Relaxed structures: HfSn3S8

In HfSn3S8, every Hf atom was replaced by Ti, Zr or Nb. Each began in the structure of HfSn3S8, and the atoms and the lattice relaxed within its symmetry.

TiSn3S8 (R-3m), held on the lattice of HfSn3S8, relaxed in PBE:
{"group": "R-3m", "cell": {"a": 7.47, "c": 18.147}, "sites": [["S", "6c", 0, 0, 0.2464], ["S", "18h", 0.0204, 0.5102, 0.7473], ["Sn", "9d", 0, 0.5, 0.5], ["Ti", "3a", 0, 0, 0]]}
